Mg2La2Ag2Si3Ge (C2)

This crystal was derived from MgLaAgSi2 (I-4m2) by replacing 25% of the Si by Ge in an ordered pattern.

Method
Structure relaxed by r2SCAN in a DFT program. Relaxed separately: the hybrid HISS+SOC, PBEsol and the machine-learned potential SevenNet-0.

Computing times, on virtual CPUs of a shared AMD EPYC server
Method | k-points | One run
r2SCAN | 6×5×6 | 2.4 min on 1 CPU
PBEsol | 6×5×6 | 80 s on 1 CPU
r2SCAN+SOC | 6×5×6 | 2.3 min on 2 CPUs
HISS+SOC | 6×5×6 | 6.2 min on 16 CPUs
SevenNet-0 | n/a | under 1 s on 1 CPU
One run is the wall time to compute the 10-atom cell from scratch, at fixed geometry with those k-points, plus any analysis of its bands, orbitals and charges, which differs between methods.

HISS+SOC tends to make a metal's bands too wide and its moments too large, so a GGA is often nearer to measurement. HISS is a doubly range-separated hybrid on PBE, with exact exchange only at middle range. The density of states is a broadened average over interpolated bands, and can be 20% or more from the value at the Fermi level itself.

Properties
Property | r2SCAN | HISS+SOC | PBEsol | SevenNet-0
Formation energy (eV/atom) | −0.525 | n/a | −0.531 | −0.551
Volume per atom (Å³) | 20.68 | 20.58 | 20.04 | 20.73
Bulk modulus (GPa) | n/a | n/a | 82 | 76
Density of states within 0.4 eV of E_F (states/eV per atom) | 0.38 | 0.31 | 0.41 | n/a
Shear modulus (GPa) | n/a | n/a | 43 | 29
Debye temperature from elasticity (K) | n/a | n/a | 331 | 278

It has no band gap in r2SCAN, and the states at the Fermi level are mainly La d and Si p. It has none in HISS+SOC either.

Stability
At 0 K, r2SCAN finds no imaginary vibration at the zone centre.

Structure
The crystal is monoclinic (C2). Its primitive cell in extended XYZ format, in Å:
10
Lattice="4.3074 4.3302 0 4.3064 -4.3292 0 -2.1537 -2.1651 -5.5439" pbc="T T T"
Mg 4.31 -2.176 -2.771
Mg -0.004 -2.153 -2.771
Ge 2.153 -2.165 -1.182
Si 2.154 2.165 -1.177
Si 0 0 -4.358
Si 4.307 0 -4.301
Ag 6.467 -0.056 -2.804
Ag 2.147 0.057 -2.804
La 0 0 -0.008
La 4.307 0 0